Relaxed structures: V3As2

Biaxial strain was applied to V3As2 in the (110) plane. Positive strain is tensile. The atoms and the rest of the lattice relaxed, so that the only stress is the imposed one.

V3As2 (P4/m), spin-polarized, relaxed in PBEsol (Quantum ESPRESSO):
{"group": "P4/m", "cell": {"a": 9.318, "c": 3.25}, "sites": [["As", "4j", 0.0903, 0.2549, 0], ["As", "4k", 0.2132, 0.5367, 0.5], ["V", "1a", 0, 0, 0], ["V", "1d", 0.5, 0.5, 0.5], ["V", "2e", 0, 0.5, 0], ["V", "4j", 0.3233, 0.3657, 0], ["V", "4k", 0.1019, 0.7834, 0.5]]}

V3As2 (P4/m), -1.5% biaxial strain in the (110) plane, spin-polarized, relaxed in PBEsol (Quantum ESPRESSO):
{"group": "P2/m", "cell": {"a": 9.275, "b": 3.201, "c": 9.329, "beta": 91.52}, "sites": [["As", "2m", 0.0901, 0, 0.7456], ["As", "2m", 0.2566, 0, 0.0907], ["As", "2n", 0.2124, 0.5, 0.4628], ["As", "2n", 0.4651, 0.5, 0.787], ["V", "1a", 0, 0, 0], ["V", "1c", 0, 0, 0.5], ["V", "1d", 0.5, 0, 0], ["V", "1h", 0.5, 0.5, 0.5], ["V", "2m", 0.3216, 0, 0.6362], ["V", "2m", 0.3658, 0, 0.3248], ["V", "2n", 0.1027, 0.5, 0.2147], ["V", "2n", 0.2203, 0.5, 0.8979]]}

V3As2 (P4/m), -3% biaxial strain in the (110) plane, spin-polarized, relaxed in PBEsol (Quantum ESPRESSO):
{"group": "P2/m", "cell": {"a": 9.233, "b": 3.152, "c": 9.359, "beta": 93.14}, "sites": [["As", "2m", 0.0897, 0, 0.7459], ["As", "2m", 0.2582, 0, 0.0908], ["As", "2n", 0.2115, 0.5, 0.4615], ["As", "2n", 0.4667, 0.5, 0.7869], ["V", "1a", 0, 0, 0], ["V", "1c", 0, 0, 0.5], ["V", "1d", 0.5, 0, 0], ["V", "1h", 0.5, 0.5, 0.5], ["V", "2m", 0.3195, 0, 0.6376], ["V", "2m", 0.366, 0, 0.326], ["V", "2n", 0.1036, 0.5, 0.2123], ["V", "2n", 0.2245, 0.5, 0.8975]]}

V3As2 (P4/m), -4.5% biaxial strain in the (110) plane, spin-polarized, relaxed in PBEsol (Quantum ESPRESSO):
{"group": "P2/m", "cell": {"a": 9.196, "b": 3.104, "c": 9.408, "beta": 94.87}, "sites": [["As", "2m", 0.0896, 0, 0.7461], ["As", "2m", 0.2596, 0, 0.0905], ["As", "2n", 0.2106, 0.5, 0.4595], ["As", "2n", 0.4683, 0.5, 0.7866], ["V", "1a", 0, 0, 0], ["V", "1c", 0, 0, 0.5], ["V", "1d", 0.5, 0, 0], ["V", "1h", 0.5, 0.5, 0.5], ["V", "2m", 0.3172, 0, 0.6383], ["V", "2m", 0.3661, 0, 0.3266], ["V", "2n", 0.1041, 0.5, 0.2098], ["V", "2n", 0.2297, 0.5, 0.8966]]}

V3As2 (P4/m), -4.5% biaxial strain in the (110) plane, other dimensions held, spin-polarized, relaxed in PBEsol (Quantum ESPRESSO):
{"group": "P2/m", "cell": {"a": 9.11, "b": 3.104, "c": 9.11, "beta": 92.64}, "sites": [["As", "2m", 0.0898, 0, 0.7453], ["As", "2m", 0.2578, 0, 0.091], ["As", "2n", 0.2099, 0.5, 0.4673], ["As", "2n", 0.4717, 0.5, 0.7883], ["V", "1a", 0, 0, 0], ["V", "1c", 0, 0, 0.5], ["V", "1d", 0.5, 0, 0], ["V", "1h", 0.5, 0.5, 0.5], ["V", "2m", 0.3224, 0, 0.6428], ["V", "2m", 0.3623, 0, 0.3287], ["V", "2n", 0.1036, 0.5, 0.2153], ["V", "2n", 0.2258, 0.5, 0.8961]]}
